Relaxed structures: WMoTe4

Sheets with different numbers of (010) layers were taken from layered WMoTe4, stacked as in the bulk. Indices refer to the conventional cell of the ordered crystal (Pmmn). On the hexagonal axes of the simpler crystal in which Mo and W aren't told apart, (010) is of the type {0001}. Each sheet stands free in vacuum, and its atoms and in-plane lattice relaxed.

A sheet of WMoTe4 (Pmmn), 1 layer, relaxed in rev-vdW-DF2 (Quantum ESPRESSO):
6
Lattice="3.5458 0 0 0 6.1429 0 0 0 16.6389" pbc="T T F"
Te 1.773 2.555 6.502
Te 0 5.633 6.5
Mo 1.773 0.507 8.319
W 0 3.586 8.319
Te 1.773 2.555 10.137
Te 0 5.633 10.139

A sheet of WMoTe4 (Pmmn), 2 layers, relaxed in rev-vdW-DF2 (Quantum ESPRESSO):
12
Lattice="3.5476 0 0 0 6.1459 0 0 0 23.6798" pbc="T T F"
Te 1.774 2.557 6.492
Te 0 5.636 6.489
Mo 1.774 0.507 8.307
W 0 3.589 8.308
Te 1.774 2.557 10.128
Te 0 5.636 10.13
Te 1.774 0.51 13.55
Te 0 3.589 13.552
W 1.774 2.556 15.372
Mo 0 5.639 15.373
Te 1.774 0.51 17.191
Te 0 3.589 17.188
